Relaxed structures: PdCu2Te6

Biaxial strain was applied to PdCu2Te6 in the (0001) plane. Positive strain is tensile. The atoms and the rest of the lattice relaxed, so that the only stress is the imposed one.

PdCu2Te6 (P-31m), +0.5% biaxial strain in the (0001) plane, relaxed in r2SCAN (VASP):
{"group": "P-31m", "cell": {"a": 7.013, "c": 5.109}, "sites": [["Cu", "2c", "1/3", "2/3", 0], ["Pd", "1a", 0, 0, 0], ["Te", "6k", 0, 0.3328, 0.2693]]}

PdCu2Te6 (P-31m), +0.5% biaxial strain in the (0001) plane, relaxed in PBEsol (VASP):
{"group": "P-31m", "cell": {"a": 6.937, "c": 5.015}, "sites": [["Cu", "2c", "1/3", "2/3", 0], ["Pd", "1a", 0, 0, 0], ["Te", "6k", 0, 0.3342, 0.2715]]}

PdCu2Te6 (P-31m), +1% biaxial strain in the (0001) plane, relaxed in r2SCAN (VASP):
{"group": "P-31m", "cell": {"a": 7.048, "c": 5.085}, "sites": [["Cu", "2c", "1/3", "2/3", 0], ["Pd", "1a", 0, 0, 0], ["Te", "6k", 0, 0.3325, 0.2688]]}

PdCu2Te6 (P-31m), +1% biaxial strain in the (0001) plane, relaxed in PBEsol (VASP):
{"group": "P-31m", "cell": {"a": 6.972, "c": 4.989}, "sites": [["Cu", "2c", "1/3", "2/3", 0], ["Pd", "1a", 0, 0, 0], ["Te", "6k", 0, 0.334, 0.2711]]}

PdCu2Te6 (P-31m), +1.5% biaxial strain in the (0001) plane, relaxed in r2SCAN (VASP):
{"group": "P-31m", "cell": {"a": 7.083, "c": 5.062}, "sites": [["Cu", "2c", "1/3", "2/3", 0], ["Pd", "1a", 0, 0, 0], ["Te", "6k", 0, 0.3322, 0.2683]]}

PdCu2Te6 (P-31m), +1.5% biaxial strain in the (0001) plane, relaxed in PBEsol (VASP):
{"group": "P-31m", "cell": {"a": 7.006, "c": 4.963}, "sites": [["Cu", "2c", "1/3", "2/3", 0], ["Pd", "1a", 0, 0, 0], ["Te", "6k", 0, 0.3337, 0.2706]]}

PdCu2Te6 (P-31m), +1.5% biaxial strain in the (0001) plane, other dimensions held, relaxed in r2SCAN (VASP):
{"group": "P-31m", "cell": {"a": 7.083, "c": 5.134}, "sites": [["Cu", "2c", "1/3", "2/3", 0], ["Pd", "1a", 0, 0, 0], ["Te", "6k", 0, 0.3315, 0.2666]]}

PdCu2Te6 (P-31m), +1.5% biaxial strain in the (0001) plane, other dimensions held, relaxed in PBEsol (VASP):
{"group": "P-31m", "cell": {"a": 7.006, "c": 5.042}, "sites": [["Cu", "2c", "1/3", "2/3", 0], ["Pd", "1a", 0, 0, 0], ["Te", "6k", 0, 0.3332, 0.2692]]}
